PbSnBeSe3 (P21/m)

PbSnBeSe3 was derived from PbSnHgSe3 (P21/m) by replacing Hg by Be.

We optimised the atoms and lattice with plane-wave HSE06 in VASP, keeping the symmetry. For comparison we relaxed it with r2SCAN (VASP) and the machine-learned potential SevenNet-0.

Computing times, on virtual CPUs of a shared Intel Xeon server
Method | k-points | One run
HSE06 (VASP) | 2×4×2 | 6.1 min on 16 CPUs
r2SCAN (VASP) | 3×6×3 | 4.4 min on 4 CPUs
PBE0 (VASP) | 2×3×2 | 4.4 min on 8 CPUs
SevenNet-0 | n/a | under 1 s on 1 CPU
One run is the wall time to compute the 12-atom cell from scratch, at fixed geometry with those k-points, plus any analysis of its bands, orbitals and charges, which differs between methods. Semilocal runs correct the energies, forces and stresses of HSE06 (VASP) for a coarse k-mesh, and a single run's time leaves them out.

Spin-orbit coupling is left out of the properties listed below, though the crystal holds Pb. The HSE06 k-mesh is coarse, which can put its gap about 0.05 eV off.

The crystal is monoclinic, P21/m (No. 11), with a = 8.983 Å, b = 3.948 Å, c = 9.452 Å, β = 94.7°. Its sites are Se 2e (0.835, 1/4, 0.125), 2e (0.130, 3/4, 0.382), 2e (0.484, 3/4, 0.157); Sn 2e (0.174, 1/4, 0.661); Be 2e (0.584, 1/4, 0.074); Pb 2e (0.181, 1/4, 0.174). Be has 4 Se at 2.22 to 2.34 Å; Sn has 6 Se at 2.73 to 3.40 Å; Pb has 7 Se at 2.85 to 3.44 Å.

Band gap (eV): HSE06 gives 0.99, r2SCAN gives 0.86
Formation energy (eV/atom): HSE06 gives −0.552, r2SCAN gives −0.572, SevenNet-0 gives −0.538
Volume per atom (Å³): HSE06 gives 27.84, r2SCAN gives 28.16, SevenNet-0 gives 27.55
Bulk modulus (GPa): SevenNet-0 gives 27
Harmonic-mean electron mass (m_e): r2SCAN gives 0.340
Harmonic-mean hole mass (m_e): r2SCAN gives 0.35

In HSE06 the gap is indirect. SOGGA typically makes a semiconductor's gap 1.2 eV too narrow. SOGGA in the program VASP disagrees on the band gap, giving 0.04 eV. PBEsol in the program GPAW disagrees on the band gap, giving 0.10 eV.

At 0 K, SevenNet-0 finds no imaginary vibration in a supercell of 48 atoms.